Relaxed structures: Mn2Sb

In Mn2Sb, every Mn atom was replaced by Fe or Cu. Each began in the structure of Mn2Sb, and the atoms and the lattice relaxed within its symmetry.

Fe2Sb (P4/nmm), spin-polarized, relaxed in r2SCAN (VASP):
{"group": "P4/nmm", "origin": 2, "cell": {"a": 4.02, "c": 6.035}, "sites": [["Fe", "2a", 0.25, 0.75, 0], ["Fe", "2c", 0.25, 0.25, 0.7603], ["Sb", "2c", 0.25, 0.25, 0.2978]]}

Fe2Sb (P4/nmm), spin-polarized, relaxed in PBEsol (VASP):
{"group": "P4/nmm", "origin": 2, "cell": {"a": 3.89, "c": 5.971}, "sites": [["Fe", "2a", 0.25, 0.75, 0], ["Fe", "2c", 0.25, 0.25, 0.7561], ["Sb", "2c", 0.25, 0.25, 0.3057]]}
